Relaxed structures: In6AlPSb6

In In6AlPSb6, one In atom in 12 (site 3 of 3) was replaced by Cd, Hg or Pb. All runs used one cell of 28 atoms, in which the atoms and the lattice relaxed.

In6AlPSb6 (P1), relaxed in PBEsol:
28
Lattice="-7.1141 -3.1983 -0.0035 1.4198 6.3923 -9.9742 1.41 -6.3789 -9.967" pbc="T T T"
In 1.453 -0.33 -16.99
Sb -0.699 -2.046 -16.35
In -3.002 -0.6 -15.609
P -4.99 -2.097 -14.96
In 0.128 -3.79 -14.306
In 0.133 2.595 -14.31
Sb -2.17 -5.244 -13.562
Sb -2.165 1.141 -13.566
In -4.326 -3.531 -12.926
Sb 0.742 -2.11 -12.112
Sb 0.747 4.276 -12.116
In -1.43 -6.841 -11.375
In -1.426 -0.456 -11.379
Sb -3.681 -1.965 -10.668
Al 1.411 -3.547 -9.968
Al 1.416 2.839 -9.972
Sb -0.603 -5.155 -9.275
Sb -0.598 1.231 -9.278
In -2.863 -3.651 -8.564
In -2.858 2.735 -8.568
Sb -5.025 -5.31 -7.829
Sb -5.02 1.076 -7.833
In 0.038 -0.336 -7.019
Sb -2.114 -2.053 -6.38
In -4.417 -0.607 -5.639
P -6.405 -2.103 -4.989
In -5.741 -3.538 -2.956
Sb -5.096 -1.972 -0.697

In6AlPSb6 (P1), relaxed in HISS:
28
Lattice="-7.0933 -3.1706 0.0052 1.4257 6.3417 -9.9417 1.4269 -6.3434 -9.9426" pbc="T T T"
In 1.47 -0.347 -16.938
Sb -0.681 -2.044 -16.299
In -2.965 -0.598 -15.563
P 2.14 1.09 -14.913
In 0.152 -3.77 -14.258
In 0.151 2.572 -14.258
Sb -2.133 -5.215 -13.522
Sb -2.134 1.128 -13.521
In -4.284 -3.517 -12.883
Sb 0.76 -2.098 -12.072
Sb 0.76 4.245 -12.071
In -1.401 -0.46 -11.341
Sb -3.648 -1.953 -10.635
Al 1.427 -3.546 -9.942
Al 1.426 2.797 -9.942
Sb -0.593 -5.125 -9.244
Sb -0.593 1.218 -9.244
In -2.838 -3.63 -8.538
In -2.839 2.712 -8.538
Sb -5.001 -5.268 -7.808
Sb -5.001 1.074 -7.807
In 0.043 -0.347 -6.996
Sb -2.107 -2.043 -6.357
In -4.392 -0.597 -5.621
P 0.713 1.091 -4.971
In -5.71 -3.516 -2.941
In -2.828 -0.459 -1.399
Sb -5.074 -1.952 -0.693

In6AlPSb6 (P1), relaxed in HSE06:
28
Lattice="-7.1218 -3.1828 0.0117 1.4432 6.3604 -9.9776 1.435 -6.3528 -9.9739" pbc="T T T"
In 1.491 -0.341 -17.003
Sb -0.67 -2.039 -16.354
In -2.966 -0.598 -15.608
P -4.962 -2.087 -14.952
In 0.159 -3.772 -14.306
In 0.163 2.584 -14.308
Sb -2.134 -5.22 -13.563
Sb -2.13 1.137 -13.565
In -4.297 -3.525 -12.912
Sb 0.771 -2.101 -12.108
Sb 0.775 4.256 -12.109
In -1.404 -0.46 -11.377
Sb -3.661 -1.95 -10.661
Al 1.435 -3.546 -9.974
Al 1.439 2.81 -9.976
Sb -0.584 -5.127 -9.278
Sb -0.58 1.229 -9.28
In -2.844 -3.641 -8.562
In -2.839 2.716 -8.564
Sb -5.014 -5.286 -7.83
Sb -5.01 1.071 -7.832
In 0.052 -0.345 -7.027
Sb -2.109 -2.042 -6.378
In -4.405 -0.602 -5.632
P -6.401 -2.091 -4.976
In -5.736 -3.529 -2.937
In -2.843 -0.464 -1.401
Sb -5.1 -1.954 -0.685

Cd substituting for In (site 3 of 3) in In6AlPSb6 (P1), 1 in 12, relaxed in PBEsol:
28
Lattice="-7.125 -3.185 -0.0045 1.4333 6.3372 -9.9374 1.4107 -6.3524 -9.9503" pbc="T T T"
In 1.462 -0.388 -16.912
Sb -0.708 -2.073 -16.353
In -2.968 -0.633 -15.547
P -4.979 -2.101 -14.914
In 0.132 -3.765 -14.293
In 0.146 2.56 -14.257
Sb -2.158 -5.232 -13.55
Sb -2.163 1.134 -13.517
In -4.32 -3.542 -12.887
Sb 0.743 -2.113 -12.084
Sb 0.763 4.233 -12.063
In -1.409 -0.459 -11.334
Sb -3.665 -1.966 -10.643
Al -5.702 -6.741 -9.957
Al 1.416 2.779 -9.912
Sb -0.628 1.232 -9.251
Sb -0.598 -5.153 -9.247
In -2.861 -3.655 -8.54
Cd -2.864 2.688 -8.539
Sb -5.024 -5.305 -7.811
Sb -5.003 1.074 -7.83
In 0.04 -0.343 -7.032
Sb -2.119 -2.038 -6.367
In -4.442 -0.606 -5.645
P 0.701 1.083 -4.988
In -5.755 -3.497 -2.936
In -2.858 -0.477 -1.398
Sb -5.097 -1.981 -0.675

Cd substituting for In (site 3 of 3) in In6AlPSb6 (P1), 1 in 12, relaxed in r2SCAN:
28
Lattice="-7.1752 -3.1989 -0.0127 1.4187 6.3945 -9.9865 1.4073 -6.3756 -9.976" pbc="T T T"
In 1.445 -0.36 -16.988
Sb -0.733 -2.056 -16.4
In -3.019 -0.606 -15.63
P -5.042 -2.082 -14.979
In 0.111 -3.762 -14.338
In 0.119 2.605 -14.317
Sb -2.195 -5.238 -13.597
Sb -2.204 1.165 -13.58
In -4.373 -3.538 -12.945
Sb 0.723 -2.095 -12.115
Sb 0.738 4.281 -12.105
In -1.478 -6.845 -11.387
In -1.45 -0.431 -11.383
Sb -3.713 -1.955 -10.685
Al -5.761 -6.763 -10.006
Al 1.402 2.807 -9.96
Sb -0.618 -5.161 -9.275
Sb -0.646 1.256 -9.279
In -2.897 -3.655 -8.576
Cd -2.912 2.729 -8.591
Sb -5.071 -5.324 -7.852
Sb -5.063 1.086 -7.875
In 0.029 -0.337 -7.059
Sb -2.143 -2.043 -6.386
In -4.482 -0.597 -5.68
P 0.699 1.097 -5.003
In -5.8 -3.516 -2.955
Sb -5.14 -1.979 -0.689

Hg substituting for In (site 3 of 3) in In6AlPSb6 (P1), 1 in 12, relaxed in PBEsol:
28
Lattice="-7.1111 -3.1761 0.003 1.4342 6.335 -9.9508 1.4282 -6.3561 -9.9651" pbc="T T T"
In 1.475 -0.39 -16.939
Sb -0.698 -2.083 -16.372
In -2.949 -0.63 -15.563
P -4.96 -2.098 -14.926
In 0.154 -3.773 -14.312
In 0.156 2.56 -14.278
Sb -2.135 -5.231 -13.562
Sb -2.149 1.135 -13.527
In -4.291 -3.535 -12.899
Sb 0.764 -2.12 -12.1
Sb 0.766 4.233 -12.082
In -1.384 -0.461 -11.35
Sb -3.644 -1.962 -10.65
Al -5.674 -6.736 -9.957
Al -5.679 -0.391 -9.934
Sb -0.585 -5.154 -9.258
Sb -0.615 1.234 -9.26
Hg -2.847 2.684 -8.555
In -2.842 -3.653 -8.548
Sb -5.005 -5.298 -7.813
Sb -4.992 1.087 -7.833
In 0.048 -0.343 -7.037
Sb -2.108 -2.037 -6.374
In -4.423 -0.599 -5.648
P 0.706 1.084 -4.996
In -5.738 -3.489 -2.935
In -2.851 -0.475 -1.396
Sb -5.09 -1.977 -0.665

Hg substituting for In (site 3 of 3) in In6AlPSb6 (P1), 1 in 12, relaxed in r2SCAN:
28
Lattice="-7.153 -3.1896 0 1.4289 6.3828 -10.0046 1.4344 -6.3876 -10.0068" pbc="T T T"
In 1.474 -0.378 -17.03
Sb -0.71 -2.081 -16.439
In -2.98 -0.616 -15.654
P -5.002 -2.094 -15.001
In 0.148 -3.782 -14.374
In 0.145 2.591 -14.348
Sb -2.155 -5.249 -13.623
Sb -2.173 1.154 -13.599
In -4.325 -3.543 -12.965
Sb 0.758 -2.118 -12.145
Sb 0.754 4.269 -12.134
In -1.436 -6.858 -11.412
In -1.405 -0.444 -11.408
Sb -3.675 -1.959 -10.702
Al -5.715 -6.768 -10.009
Al -5.721 -0.384 -9.992
Sb -0.595 -5.171 -9.298
Sb -0.622 1.252 -9.299
In -2.866 -3.661 -8.59
Hg -2.877 2.716 -8.612
Sb -5.039 -5.321 -7.859
Sb -5.037 1.095 -7.879
In 0.044 -0.342 -7.07
Sb -2.124 -2.045 -6.4
In -4.451 -0.593 -5.681
P 0.707 1.095 -5.016
In -5.772 -3.509 -2.952
Sb -5.126 -1.975 -0.676

Hg substituting for In (site 3 of 3) in In6AlPSb6 (P1), 1 in 12, relaxed in HSE06:
28
Lattice="-7.0899 -3.201 -0.0332 1.3722 6.4004 -9.9333 1.359 -6.3739 -9.9182" pbc="T T T"
In 1.394 -0.329 -16.906
Sb -0.742 -2.058 -16.331
In -3.007 -0.586 -15.559
P -5.011 -2.078 -14.922
In 0.06 -3.752 -14.269
In 0.072 2.611 -14.241
Sb -2.217 -5.242 -13.532
Sb -2.222 1.158 -13.507
In -4.372 -3.532 -12.892
Sb 0.668 -2.1 -12.056
Sb 0.692 4.281 -12.048
In -1.502 -6.833 -11.333
In -1.481 -0.425 -11.317
Sb -3.726 -1.968 -10.637
Al -5.72 -6.737 -9.975
Al 1.33 2.829 -9.906
Sb -0.624 -5.162 -9.239
Sb -0.68 1.237 -9.223
Hg -2.923 2.763 -8.557
In -2.884 -3.648 -8.539
Sb -5.028 -5.332 -7.824
Sb -5.021 1.065 -7.849
In 0.015 -0.334 -7.016
Sb -2.128 -2.056 -6.359
In -4.444 -0.596 -5.659
P 0.677 1.085 -4.971
In -5.744 -3.511 -2.948
Sb -5.085 -1.986 -0.7

Pb substituting for In (site 3 of 3) in In6AlPSb6 (P1), 1 in 12, spin-polarized, relaxed in PBEsol:
28
Lattice="-7.1503 -3.2069 -0.0062 1.4296 6.3954 -10.0191 1.4211 -6.4132 -10.0317" pbc="T T T"
In 1.469 -0.312 -17.067
Sb -0.673 -2.025 -16.364
In -3.018 -0.606 -15.677
P -5.002 -2.108 -15.026
In 0.154 -3.843 -14.371
In 0.149 2.591 -14.379
Sb -2.173 -5.267 -13.653
Sb -2.162 1.146 -13.642
In -4.341 -3.565 -12.996
Sb 0.754 -2.138 -12.184
Sb 0.746 4.274 -12.171
In -1.415 -6.854 -11.455
In -1.444 -0.5 -11.481
Sb -3.695 -1.996 -10.73
Al -5.712 -0.389 -10.05
Al 1.398 -3.553 -10.017
Sb -0.517 1.136 -9.372
Sb -0.612 -5.173 -9.332
In -2.876 -3.673 -8.608
Pb -2.873 2.722 -8.62
Sb -5.041 -5.34 -7.876
Sb -5.148 0.998 -7.839
In 0.046 -0.374 -7.044
Sb -2.13 -2.072 -6.416
In -4.43 -0.641 -5.636
P 0.713 1.078 -5.022
In -5.778 -3.57 -2.994
Sb -5.157 -1.9 -0.798

Pb substituting for In (site 3 of 3) in In6AlPSb6 (P1), 1 in 12, spin-polarized, relaxed in r2SCAN:
28
Lattice="-7.2089 -3.2323 0.0074 1.4605 6.4459 -10.0545 1.4376 -6.4323 -10.049" pbc="T T T"
In 1.488 -0.298 -17.109
Sb -0.664 -1.998 -16.392
In -3.027 -0.591 -15.709
P -5.029 -2.096 -15.053
In 0.17 -3.835 -14.408
In 0.158 2.627 -14.41
Sb -2.17 -5.276 -13.692
Sb -2.166 1.175 -13.67
In -4.36 -3.577 -13.02
Sb 0.777 -2.127 -12.209
Sb 0.776 4.313 -12.191
In -1.419 -6.87 -11.479
In -1.429 -0.484 -11.508
Sb -3.695 -1.987 -10.757
Al -5.748 -0.411 -10.063
Al 1.425 -3.561 -10.045
Sb -0.502 1.156 -9.393
Sb -0.6 -5.18 -9.348
In -2.889 -3.684 -8.625
Pb -2.891 2.737 -8.636
Sb -5.067 -5.365 -7.889
Sb -5.199 0.996 -7.855
In 0.062 -0.375 -7.069
Sb -2.139 -2.071 -6.426
In -4.473 -0.651 -5.651
P 0.722 1.083 -5.03
In -5.826 -3.59 -2.972
Sb -5.186 -1.895 -0.789
